Relaxed structures: TiV2C2

Films of TiV2C2 with (11-20) faces were cut to different thicknesses. Each has the bulk's composition, and bare surfaces. Indices refer to the conventional cell of the ordered crystal (R-3m). The in-plane lattice was held at the bulk's, and all atoms relaxed.

TiV2C2 (R-3m), relaxed in r2SCAN+D3(BJ):
{"group": "R-3m", "cell": {"a": 2.943, "c": 20.831}, "sites": [["C", "6c", 0, 0, 0.3965], ["Ti", "3a", 0, 0, 0], ["V", "6c", 0, 0, 0.2196]]}

The (11-20) surface of TiV2C2 (R-3m), 5.9 Å film, relaxed in r2SCAN:
20
Lattice="7.1832 0.0005 0 -1.2178 4.9751 0 0 0 17.4059" pbc="T T F"
C 5.564 0.574 6.461
C 0.402 4.402 6.461
Ti -0.609 2.488 6.562
V 2.268 1.166 6.717
V 3.698 3.81 6.717
Ti 0 0 7.903
C 0.849 1.931 7.882
C 5.117 3.044 7.882
V 4.473 1.151 7.98
V 1.493 3.824 7.98
V 2.101 1.337 9.426
V 3.864 3.639 9.426
C 5.726 0.557 9.524
Ti -0.609 2.488 9.503
C 0.24 4.419 9.524
V 4.306 1.322 10.689
V 1.659 3.653 10.689
Ti 0 0 10.843
C 1.011 1.914 10.945
C 4.955 3.062 10.945

The (11-20) surface of TiV2C2 (R-3m), 5.9 Å film, relaxed in PBEsol:
20
Lattice="7.1316 -0.0004 0 -1.2096 4.9419 0 0 0 17.4059" pbc="T T F"
C 5.523 0.568 6.473
C 0.399 4.374 6.473
Ti -0.605 2.471 6.578
V 2.247 1.17 6.721
V 3.675 3.772 6.721
Ti 0 0 7.913
C 0.845 1.923 7.9
C 5.077 3.018 7.9
V 4.438 1.133 7.996
V 1.484 3.808 7.996
V 2.089 1.338 9.41
V 3.833 3.604 9.41
C 5.682 0.547 9.506
Ti -0.605 2.471 9.493
C 0.24 4.394 9.506
V 4.28 1.301 10.684
V 1.642 3.641 10.684
Ti 0 0 10.828
C 1.004 1.903 10.933
C 4.918 3.039 10.933

The (11-20) surface of TiV2C2 (R-3m), 5.9 Å film, relaxed in r2SCAN+D3(BJ):
20
Lattice="7.1489 0.0009 0 -1.2117 4.9503 0 0 0 17.4059" pbc="T T F"
C 5.531 0.57 6.457
C 0.406 4.381 6.457
Ti -0.606 2.475 6.558
V 2.26 1.171 6.71
V 3.677 3.78 6.71
Ti 0 0 7.907
C 0.846 1.924 7.885
C 5.091 3.027 7.885
V 4.444 1.143 7.979
V 1.493 3.808 7.979
V 2.099 1.333 9.427
V 3.838 3.618 9.427
C 5.697 0.552 9.521
Ti -0.606 2.475 9.499
C 0.24 4.399 9.521
V 4.283 1.305 10.696
V 1.654 3.647 10.696
Ti 0 0 10.848
C 1.012 1.906 10.949
C 4.926 3.046 10.949

The (11-20) surface of TiV2C2 (R-3m), 7.3 Å film, relaxed in r2SCAN:
25
Lattice="7.1832 0.0005 0 -1.2178 4.9751 0 0 0 18.8745" pbc="T T F"
C 5.552 0.565 6.479
C 0.413 4.411 6.479
Ti -0.609 2.488 6.559
V 2.261 1.19 6.736
V 3.705 3.786 6.736
Ti 0 0 7.901
C 0.842 1.951 7.881
C 5.123 3.025 7.881
V 4.457 1.145 7.995
V 1.509 3.831 7.995
C 5.728 0.537 9.437
V 2.103 1.327 9.437
Ti -0.609 2.488 9.437
V 3.862 3.649 9.437
C 0.237 4.438 9.437
V 4.457 1.145 10.88
V 1.509 3.831 10.88
Ti 0 0 10.973
C 0.842 1.951 10.993
C 5.123 3.025 10.993
V 2.261 1.19 12.138
V 3.705 3.786 12.138
Ti -0.609 2.488 12.316
C 5.552 0.565 12.395
C 0.413 4.411 12.395

The (11-20) surface of TiV2C2 (R-3m), 7.3 Å film, relaxed in PBEsol:
25
Lattice="7.1316 -0.0004 0 -1.2096 4.9419 0 0 0 18.8745" pbc="T T F"
C 5.513 0.561 6.496
C 0.409 4.38 6.496
Ti -0.605 2.471 6.577
V 2.246 1.188 6.744
V 3.676 3.753 6.744
Ti 0 0 7.909
C 0.842 1.938 7.899
C 5.08 3.004 7.899
V 4.422 1.131 8.011
V 1.5 3.81 8.011
C 5.689 0.531 9.437
V 2.089 1.324 9.437
Ti -0.605 2.471 9.437
V 3.833 3.617 9.437
C 0.233 4.41 9.437
V 4.422 1.131 10.864
V 1.5 3.81 10.864
Ti 0 0 10.965
C 0.842 1.938 10.975
C 5.08 3.004 10.975
V 2.246 1.188 12.13
V 3.676 3.753 12.13
Ti -0.605 2.471 12.297
C 5.513 0.561 12.378
C 0.409 4.38 12.378

The (11-20) surface of TiV2C2 (R-3m), 7.3 Å film, relaxed in r2SCAN+D3(BJ):
25
Lattice="7.1489 0.0009 0 -1.2117 4.9503 0 0 0 18.8745" pbc="T T F"
C 5.521 0.563 6.476
C 0.417 4.388 6.476
Ti -0.606 2.475 6.556
V 2.254 1.192 6.725
V 3.683 3.76 6.725
Ti 0 0 7.903
C 0.843 1.94 7.884
C 5.094 3.011 7.884
V 4.427 1.137 7.998
V 1.51 3.814 7.998
C 5.701 0.533 9.437
V 2.095 1.324 9.437
Ti -0.606 2.475 9.437
V 3.843 3.627 9.437
C 0.237 4.418 9.437
V 4.427 1.137 10.876
V 1.51 3.814 10.876
Ti 0 0 10.972
C 0.843 1.94 10.99
C 5.094 3.011 10.99
V 2.254 1.192 12.15
V 3.683 3.76 12.15
Ti -0.606 2.475 12.318
C 5.521 0.563 12.398
C 0.417 4.388 12.398

The (11-20) surface of TiV2C2 (R-3m), 8.8 Å film, relaxed in r2SCAN:
30
Lattice="7.1832 0.0005 0 -1.2178 4.9751 0 0 0 20.3431" pbc="T T F"
C 5.544 0.564 6.468
Ti -0.609 2.488 6.538
C 0.421 4.411 6.468
V 2.248 1.198 6.687
V 3.718 3.777 6.687
Ti 0 0 7.896
C 0.857 1.943 7.88
C 5.108 3.033 7.88
V 4.44 1.149 7.977
V 1.526 3.826 7.977
C 5.709 0.532 9.426
Ti -0.609 2.488 9.426
C 0.256 4.444 9.426
V 2.098 1.349 9.459
V 3.868 3.627 9.459
Ti 0 0 10.917
V 4.477 1.139 10.885
C 0.865 1.956 10.917
C 5.1 3.019 10.917
V 1.489 3.836 10.885
V 2.135 1.339 12.366
Ti -0.609 2.488 12.447
V 3.831 3.637 12.366
C 5.717 0.545 12.463
C 0.248 4.43 12.463
V 4.327 1.29 13.656
V 1.639 3.686 13.656
Ti 0 0 13.805
C 1.03 1.924 13.875
C 4.936 3.052 13.875

The (11-20) surface of TiV2C2 (R-3m), 8.8 Å film, relaxed in PBEsol:
30
Lattice="7.1316 -0.0004 0 -1.2096 4.9419 0 0 0 20.3431" pbc="T T F"
C 5.506 0.56 6.491
C 0.416 4.381 6.491
Ti -0.605 2.471 6.56
V 2.232 1.195 6.708
V 3.69 3.746 6.708
Ti 0 0 7.91
C 0.852 1.932 7.904
C 5.07 3.01 7.904
V 4.408 1.134 8.004
V 1.514 3.807 8.004
C 5.672 0.525 9.428
Ti -0.605 2.471 9.428
C 0.25 4.416 9.428
V 2.08 1.347 9.457
V 3.842 3.594 9.457
Ti 0 0 10.915
V 4.447 1.123 10.886
C 0.855 1.945 10.915
C 5.067 2.996 10.915
V 1.475 3.818 10.886
V 2.119 1.337 12.339
V 3.803 3.605 12.339
C 5.675 0.539 12.439
Ti -0.605 2.471 12.433
C 0.247 4.403 12.439
V 4.295 1.275 13.635
V 1.627 3.666 13.635
Ti 0 0 13.783
C 1.02 1.91 13.852
C 4.902 3.031 13.852

The (11-20) surface of TiV2C2 (R-3m), 8.8 Å film, relaxed in r2SCAN+D3(BJ):
30
Lattice="7.1489 0.0009 0 -1.2117 4.9503 0 0 0 20.3431" pbc="T T F"
C 5.512 0.562 6.469
Ti -0.606 2.475 6.538
C 0.425 4.389 6.469
V 2.241 1.202 6.687
V 3.696 3.749 6.687
Ti 0 0 7.901
C 0.855 1.934 7.886
C 5.082 3.018 7.886
V 4.413 1.14 7.984
V 1.525 3.811 7.984
C 5.682 0.528 9.427
Ti -0.606 2.475 9.426
C 0.255 4.423 9.427
V 2.093 1.346 9.462
V 3.845 3.605 9.462
Ti 0 0 10.918
V 4.451 1.13 10.881
C 0.861 1.948 10.916
C 5.076 3.003 10.916
V 1.487 3.822 10.881
V 2.131 1.336 12.359
Ti -0.606 2.475 12.442
V 3.807 3.616 12.359
C 5.688 0.542 12.457
C 0.249 4.409 12.457
V 4.302 1.274 13.657
V 1.635 3.677 13.657
Ti 0 0 13.805
C 1.031 1.914 13.874
C 4.906 3.037 13.874

The (11-20) surface of TiV2C2 (R-3m), 10.3 Å film, relaxed in r2SCAN:
35
Lattice="7.1832 0.0005 0 -1.2178 4.9751 0 0 0 21.8117" pbc="T T F"
C 5.552 0.56 6.467
Ti -0.609 2.488 6.533
C 0.414 4.415 6.467
V 2.245 1.206 6.678
V 3.721 3.769 6.678
Ti 0 0 7.879
C 0.862 1.946 7.879
C 5.104 3.029 7.879
V 4.443 1.139 7.971
V 1.523 3.837 7.971
C 5.709 0.528 9.426
V 2.097 1.356 9.441
Ti -0.609 2.488 9.418
V 3.869 3.619 9.441
C 0.257 4.447 9.426
Ti 0 0 10.906
V 4.464 1.116 10.906
C 0.876 1.963 10.906
C 5.089 3.013 10.906
V 1.501 3.859 10.906
C 5.709 0.528 12.386
V 2.097 1.356 12.37
Ti -0.609 2.488 12.394
V 3.869 3.619 12.37
C 0.257 4.447 12.386
V 4.443 1.139 13.84
V 1.523 3.837 13.84
Ti 0 0 13.932
C 0.862 1.946 13.932
C 5.104 3.029 13.932
V 2.245 1.206 15.134
V 3.721 3.769 15.134
C 5.552 0.56 15.345
Ti -0.609 2.488 15.279
C 0.414 4.415 15.345

The (11-20) surface of TiV2C2 (R-3m), 10.3 Å film, relaxed in PBEsol:
35
Lattice="7.1316 -0.0004 0 -1.2096 4.9419 0 0 0 21.8117" pbc="T T F"
C 5.514 0.556 6.493
C 0.408 4.385 6.493
Ti -0.605 2.471 6.557
V 2.23 1.202 6.703
V 3.692 3.739 6.703
Ti 0 0 7.898
C 0.857 1.935 7.906
C 5.065 3.006 7.906
V 4.411 1.125 8.001
V 1.511 3.817 8.001
C 5.671 0.522 9.434
V 2.081 1.355 9.448
Ti -0.605 2.471 9.425
V 3.841 3.587 9.448
C 0.251 4.419 9.434
Ti 0 0 10.906
V 4.437 1.104 10.906
C 0.867 1.951 10.906
C 5.055 2.99 10.906
V 1.485 3.838 10.906
C 5.671 0.522 12.378
V 2.081 1.355 12.363
Ti -0.605 2.471 12.387
V 3.841 3.587 12.363
C 0.251 4.419 12.378
V 4.411 1.125 13.811
V 1.511 3.817 13.811
Ti 0 0 13.913
C 0.857 1.935 13.905
C 5.065 3.006 13.905
V 2.23 1.202 15.108
V 3.692 3.739 15.108
C 5.514 0.556 15.318
Ti -0.605 2.471 15.254
C 0.408 4.385 15.318

The (11-20) surface of TiV2C2 (R-3m), 10.3 Å film, relaxed in r2SCAN+D3(BJ):
35
Lattice="7.1489 0.0009 0 -1.2117 4.9503 0 0 0 21.8117" pbc="T T F"
C 5.518 0.558 6.471
Ti -0.606 2.475 6.536
C 0.419 4.393 6.471
V 2.238 1.209 6.68
V 3.699 3.742 6.68
Ti 0 0 7.888
C 0.86 1.937 7.887
C 5.078 3.014 7.887
V 4.415 1.131 7.982
V 1.522 3.82 7.982
C 5.681 0.525 9.429
V 2.093 1.353 9.448
Ti -0.606 2.475 9.422
V 3.845 3.598 9.448
C 0.256 4.426 9.429
Ti 0 0 10.906
V 4.438 1.109 10.906
C 0.872 1.954 10.906
C 5.065 2.997 10.906
V 1.499 3.843 10.906
C 5.681 0.525 12.383
V 2.093 1.353 12.364
Ti -0.606 2.475 12.39
V 3.845 3.598 12.364
C 0.256 4.426 12.383
V 4.415 1.131 13.829
V 1.522 3.82 13.829
Ti 0 0 13.924
C 0.86 1.937 13.924
C 5.078 3.014 13.924
V 2.238 1.209 15.131
V 3.699 3.742 15.131
C 5.518 0.558 15.341
Ti -0.606 2.475 15.276
C 0.419 4.393 15.341
